Crystal record: MgVS2 (C2/m)

This crystal was built from MgVO2 (R-3m) by replacing O by S.

Method
The geometry is from PBEsol (our DFT code, 420 eV cutoff) under symmetry constraints. Values from the hybrid HSE06 (VASP) and r2SCAN (VASP) follow a separate relaxation.

Computing times, on virtual CPUs of a shared AMD EPYC server
Method | k-points | One run
PBEsol (our DFT code) | 7×5×4 | 42 s on 1 CPU
r2SCAN (VASP) | 7×5×4 | not given
HSE06 (VASP) | 4×3×3 | not given
PBEsol+DMFT (w2dynamics) | 12×12×12 | not given
One run is the wall time to compute the 8-atom cell from scratch, at fixed geometry with those k-points, plus any analysis of its bands, orbitals and charges, which differs between methods. Semilocal runs correct the energies, forces and stresses of HSE06 (VASP) for a coarse k-mesh, and a single run's time leaves them out. DMFT's k-points and times are for primitive cells, which can have fewer atoms, and one run covers its bands and all the iterations of its loop.

The formation energy's elemental references include the S8 molecule. The HSE06 k-mesh is coarse, which can put its gap about 0.1 eV off. Bulk MgVS2 was computed with one antiparallel order, which can lower its symmetry. At its relaxed geometry under PBEsol, the parallel order ends about 235 meV per magnetic atom higher, and no other order was tried.

Structure
The crystal is monoclinic (C2/m). Its 8-atom cell in fractional coordinates:
a, b, c = 3.612, 5.998, 6.281 Å; α, β, γ = 70.45°, 90°, 90°
S 0 0.7565 0.7379
S 0 0.2435 0.2621
S 0.5 0.2565 0.7379
S 0.5 0.7435 0.2621
Mg 0 0 0
Mg 0.5 0.5 0
V 0.5 0 0.5
V 0 0.5 0.5

Mg has 6 S at 2.54 to 2.58 Å; V has 6 S at 2.48 Å.

Properties
Property | PBEsol | HSE06 | r2SCAN
Band gap (eV) | 0.09 | 2.64 | 1.20
Formation energy (eV/atom) | −1.082 | −1.564 | −1.437
Volume per atom (Å³) | 16.03 | 16.90 | 16.85
Bulk modulus (GPa) | 92 | n/a | 88
Harmonic-mean electron mass (m_e) | n/a | n/a | 1.043
Harmonic-mean hole mass (m_e) | n/a | n/a | 1.36
Shear modulus (GPa) | 54 | n/a | 58
Debye temperature from elasticity (K) | 507 | n/a | 530

Dynamical mean-field theory (PBEsol+DMFT in w2dynamics; U = 5.8 eV and J = 0.64 eV on V d; a static U of 3 eV on S p) describes the paramagnet at 600 K. Such results depend on U and J, and a gap is typically 0.6 eV off. The paramagnet is an insulator, whose states are 84% V d just below the gap and 72% just above. It has a gap of about 1.9 eV and unscreened d moments of up to 2.9 μB.

Stability
At 0 K, PBEsol finds it unstable, with imaginary vibration at the zone centre (down to 72i cm⁻¹), though r2SCAN finds no imaginary vibration at the zone centre.